Computed properties of TiFe5Co3 (Imm2)

This crystal was built from TiNi8 (I4/mmm) by replacing 37.5% of the Ni by Co in an ordered pattern, then replacing Ni by Fe.

Method
We optimised the atoms and lattice with plane-wave r2SCAN in VASP, keeping the symmetry. For comparison we relaxed it with the machine-learned potential SevenNet-l3i5.

Computing times, on virtual CPUs of a shared Intel Xeon server
Method | k-points | One run
r2SCAN (VASP) | 9×9×9 | 14 min on 16 CPUs
SevenNet-l3i5 | n/a | 1 s on 1 CPU
One run is the wall time to compute the 9-atom cell from scratch, at fixed geometry with those k-points, plus any analysis of its bands, orbitals and charges, which differs between methods.

The cell's proportions changed by 40% as it relaxed. r2SCAN tends to overstate a metal's moments. The spins were started parallel, and another order may lie lower.

Structure
The crystal is orthorhombic, Imm2 (No. 44), with a = 2.911 Å, b = 8.529 Å, c = 8.644 Å. Its sites are Ti 2a (0, 0, 0.998); Co 4d (0, 0.330, 0.330), 2a (0, 0, 0.334); Fe 4d (0, 0.330, 0.673), 4d (0, 0.335, 0.997), 2a (0, 0, 0.668).

Properties
Property | Method and value
Formation energy (eV/atom) | SevenNet-l3i5 gives −0.182
Volume per atom (Å³) | SevenNet-l3i5 gives 11.72
Bulk modulus (GPa) | SevenNet-l3i5 gives 211

Stability
At 0 K, SevenNet-l3i5 finds no imaginary vibration in a supercell of 72 atoms.